Relaxed structures: Zn3N2

In Zn3N2, one Zn atom in 24 was replaced by Fe or Se. All runs used one cell of 40 atoms, in which the atoms and the lattice relaxed.

Zn3N2 (Ia-3), relaxed in HISS:
{"group": "Ia-3", "cell": {"a": 9.677}, "sites": [["N", "8b", 0.25, 0.25, 0.25], ["N", "24d", 0, 0.25, 0.4791], ["Zn", "48e", 0.1031, 0.1499, 0.6255]]}

Fe substituting for Zn in Zn3N2 (Ia-3), 1 in 24, spin-polarized, relaxed in r2SCAN:
40
Lattice="-4.8538 4.8563 4.8521 4.8553 -4.8566 4.8538 4.8654 4.8682 -4.8523" pbc="T T T"
N 4.665 4.866 -2.425
Zn 5.837 1.474 -1.227
Zn 3.854 3.44 -1.189
Zn 1.446 1.218 -0.965
Zn 3.371 6.084 -0.979
N 7.288 0.206 0.001
N 2.425 4.627 0.001
N 4.866 2.438 0.211
N 0.014 7.289 0.205
Zn 3.413 1.229 0.996
Zn 1.472 6.086 0.984
Zn 1.018 3.438 1.188
Zn -0.96 1.489 1.252
Zn 1.241 -0.989 1.476
Zn 6.122 1.007 1.473
Zn 3.634 3.882 1.486
Zn -1.226 5.857 1.459
N 2.43 -2.428 2.432
N 4.658 0.014 2.417
N -2.417 2.441 2.431
N 2.437 2.432 2.434
N 0.209 4.873 2.425
N -2.419 7.289 2.425
Fe 6.059 -1.073 3.22
Zn 1.224 1.003 3.39
Zn -1.215 3.873 3.39
Zn 3.628 5.856 3.407
Zn 3.863 1.478 3.634
Zn 5.862 3.404 3.635
Zn 3.4 -1.227 3.875
Zn 1.464 3.635 3.86
N -0.005 2.421 4.641
N 4.863 -2.415 4.658
N 2.429 0.206 4.855
N -2.419 4.656 4.858
Zn 1.458 -1.228 5.84
Zn 3.439 3.664 5.843
Zn 0.97 1.446 6.076
Zn -0.992 3.381 6.078
N 0.207 0.005 7.297

Fe substituting for Zn in Zn3N2 (Ia-3), 1 in 24, spin-polarized, relaxed in PBEsol:
40
Lattice="-4.8353 4.8387 4.8394 4.832 -4.8386 4.8361 4.8506 4.854 -4.8394" pbc="T T T"
N 4.657 4.853 -2.424
Zn 5.809 1.471 -1.225
Zn 3.834 3.441 -1.195
Zn 1.439 1.22 -0.96
Zn 3.353 6.07 -0.977
N 7.258 0.204 -0.007
N 2.394 4.611 -0.021
N 4.84 2.438 0.2
N 0.017 7.267 0.199
Zn 3.411 1.231 0.987
Zn 1.465 6.072 0.979
Zn 1.009 3.435 1.196
Zn -0.94 1.492 1.255
Zn -1.232 5.836 1.45
Zn 1.248 -0.979 1.468
Zn 6.126 0.982 1.485
Zn 3.611 3.874 1.469
N 2.42 -2.419 2.422
N 7.25 -2.402 2.414
N 4.661 0.009 2.421
N -2.406 2.436 2.422
N 2.43 2.423 2.425
N 0.2 4.864 2.418
Fe 6.03 -1.089 3.213
Zn 1.223 0.996 3.382
Zn -1.214 3.865 3.388
Zn 3.604 5.832 3.394
Zn 3.853 1.472 3.615
Zn 5.833 3.399 3.613
Zn 3.39 -1.226 3.864
Zn 1.456 3.615 3.85
N 4.852 -2.395 4.642
N -0.011 2.41 4.627
N 2.415 0.198 4.839
N -2.407 4.649 4.845
Zn 1.445 -1.236 5.813
Zn 3.432 3.656 5.82
Zn 0.951 1.44 6.066
Zn -0.971 3.367 6.076
N 0.193 0.006 7.274

Fe substituting for Zn in Zn3N2 (Ia-3), 1 in 24, spin-polarized, relaxed in HSE06:
40
Lattice="-4.8681 4.8725 4.8583 4.8724 -4.8738 4.8639 4.8757 4.8814 -4.8596" pbc="T T T"
N 4.671 4.877 -2.42
Zn 5.866 1.475 -1.224
Zn 3.85 3.449 -1.171
Zn 1.449 1.218 -0.972
Zn 3.383 6.09 -0.984
N 7.306 0.202 0.007
N 2.449 4.641 0.02
N 4.885 2.439 0.217
N 0.013 7.313 0.212
Zn 3.418 1.223 1.012
Zn 1.476 6.093 0.994
Zn 1.031 3.45 1.151
Zn -0.98 1.482 1.254
Zn 1.23 -1.007 1.483
Zn 6.114 1.034 1.463
Zn 3.65 3.887 1.501
Zn -1.217 5.88 1.464
N 2.437 -2.436 2.439
N 4.645 0.029 2.412
N -2.427 2.447 2.439
N 2.44 2.44 2.439
N 0.217 4.878 2.427
N -2.406 7.287 2.429
Fe 6.077 -1.081 3.161
Zn 1.221 1.017 3.399
Zn -1.211 3.871 3.394
Zn 3.656 5.893 3.428
Zn 3.863 1.483 3.653
Zn 5.893 3.418 3.657
Zn 1.461 3.659 3.845
Zn 3.428 -1.217 3.875
N 4.861 -2.447 4.67
N -0.002 2.43 4.651
N 2.439 0.209 4.865
N -2.43 4.663 4.865
Zn 1.461 -1.218 5.863
Zn 3.444 3.675 5.865
Zn 0.989 1.447 6.08
Zn -1.015 3.398 6.074
N 0.217 0.003 7.312

Fe substituting for Zn in Zn3N2 (Ia-3), 1 in 24, spin-polarized, relaxed in HISS:
40
Lattice="-4.8413 4.8436 4.8244 4.8493 -4.8445 4.8332 4.8407 4.8438 -4.8252" pbc="T T T"
N 4.643 4.841 -2.405
Zn 5.832 1.455 -1.217
Zn 3.828 3.418 -1.168
Zn 1.44 1.209 -0.972
Zn 3.374 6.049 -0.977
N 7.264 0.19 0.014
N 2.443 4.62 0.027
N 4.855 2.419 0.21
N 0.007 7.261 0.206
Zn 3.398 1.212 1.008
Zn 1.46 6.051 0.989
Zn -0.984 1.466 1.238
Zn 1.023 3.421 1.153
Zn 6.067 1.025 1.445
Zn -1.21 5.84 1.45
Zn 1.222 -1.004 1.467
Zn 3.626 3.856 1.488
N 2.424 -2.422 2.423
N 4.609 0.032 2.394
N -2.415 2.427 2.421
N 2.421 2.423 2.423
N 0.208 4.841 2.411
N -2.393 7.238 2.414
Fe 6.044 -1.06 3.182
Zn 1.216 1.009 3.378
Zn -1.208 3.844 3.375
Zn 3.63 5.849 3.406
Zn 3.836 1.468 3.628
Zn 5.859 3.391 3.633
Zn 3.403 -1.213 3.847
Zn 1.449 3.632 3.821
N 4.836 -2.431 4.639
N 0.002 2.417 4.63
N 2.423 0.202 4.834
N -2.421 4.636 4.829
Zn 1.452 -1.212 5.829
Zn 3.422 3.639 5.83
Zn 0.997 1.436 6.04
Zn -1.013 3.382 6.034
N 0.215 0.002 7.263
